Relaxed structures: C4H9N

Shear strain was applied to C4H9N between [100] and [010]. The strain is the decrease of the right angle between them, in hundredths of a radian. Only the atoms relaxed in the strained cells.

C4H9N (P21/c), relaxed in HSE06+D3 (VASP):
{"group": "P2_1/c", "cell": {"a": 8.531, "b": 5.152, "c": 10.476, "beta": 111.09}, "sites": [["C", "4e", 0.1898, 0.0664, 0.943], ["C", "4e", 0.2344, 0.528, 0.2444], ["C", "4e", 0.3232, 0.2359, 0.4394], ["C", "4e", 0.3536, 0.1999, 0.8067], ["H", "4e", 0.0222, 0.1305, 0.7537], ["H", "4e", 0.1009, 0.1448, 0.9861], ["H", "4e", 0.1803, 0.5229, 0.1329], ["H", "4e", 0.2501, 0.6022, 0.5049], ["H", "4e", 0.2749, 0.0388, 0.4354], ["H", "4e", 0.3018, 0.7123, 0.2734], ["H", "4e", 0.3215, 0.1347, 0.2372], ["H", "4e", 0.4374, 0.2479, 0.53], ["H", "4e", 0.4842, 0.1509, 0.825], ["N", "4e", 0.102, 0.5173, 0.302]]}

C4H9N (P21/c), relaxed in rVV10 (our DFT code):
{"group": "P2_1/c", "cell": {"a": 8.531, "b": 5.093, "c": 10.36, "beta": 111.5}, "sites": [["C", "4e", 0.1917, 0.0652, 0.9478], ["C", "4e", 0.2379, 0.5324, 0.2449], ["C", "4e", 0.3229, 0.2279, 0.4426], ["C", "4e", 0.3551, 0.2051, 0.8079], ["H", "4e", 0.0209, 0.1209, 0.753], ["H", "4e", 0.1002, 0.1428, 0.9899], ["H", "4e", 0.1819, 0.5285, 0.1311], ["H", "4e", 0.2558, 0.6029, 0.5128], ["H", "4e", 0.2704, 0.0291, 0.436], ["H", "4e", 0.3091, 0.7173, 0.2755], ["H", "4e", 0.3207, 0.1284, 0.2357], ["H", "4e", 0.4386, 0.2342, 0.5355], ["H", "4e", 0.4878, 0.1587, 0.8284], ["N", "4e", 0.1039, 0.5275, 0.3038]]}

C4H9N (P21/c), relaxed in r2SCAN+D3(BJ) (our DFT code):
{"group": "P2_1/c", "cell": {"a": 8.455, "b": 5.138, "c": 10.336, "beta": 111.07}, "sites": [["C", "4e", 0.1905, 0.0681, 0.9464], ["C", "4e", 0.2354, 0.5308, 0.245], ["C", "4e", 0.3232, 0.2308, 0.4407], ["C", "4e", 0.3543, 0.2015, 0.8062], ["H", "4e", 0.0216, 0.1301, 0.7541], ["H", "4e", 0.1008, 0.1454, 0.9904], ["H", "4e", 0.1805, 0.529, 0.132], ["H", "4e", 0.2535, 0.5996, 0.5092], ["H", "4e", 0.2721, 0.0342, 0.4345], ["H", "4e", 0.3046, 0.714, 0.2766], ["H", "4e", 0.3202, 0.135, 0.2343], ["H", "4e", 0.4387, 0.2386, 0.5325], ["H", "4e", 0.4864, 0.1539, 0.825], ["N", "4e", 0.1012, 0.5194, 0.3036]]}

C4H9N (P21/c), relaxed in r2SCAN+rVV10 (our DFT code):
{"group": "P2_1/c", "cell": {"a": 8.424, "b": 5.141, "c": 10.288, "beta": 111.16}, "sites": [["C", "4e", 0.1904, 0.0691, 0.9472], ["C", "4e", 0.2333, 0.5312, 0.2441], ["C", "4e", 0.325, 0.2321, 0.4412], ["C", "4e", 0.3531, 0.2011, 0.8046], ["H", "4e", 0.0203, 0.1332, 0.754], ["H", "4e", 0.1012, 0.1483, 0.9919], ["H", "4e", 0.1774, 0.5307, 0.1304], ["H", "4e", 0.253, 0.5995, 0.5102], ["H", "4e", 0.2758, 0.0342, 0.4367], ["H", "4e", 0.3025, 0.7148, 0.2763], ["H", "4e", 0.3167, 0.1351, 0.2324], ["H", "4e", 0.4421, 0.2434, 0.5328], ["H", "4e", 0.4856, 0.1543, 0.8217], ["N", "4e", 0.0993, 0.5175, 0.3036]]}
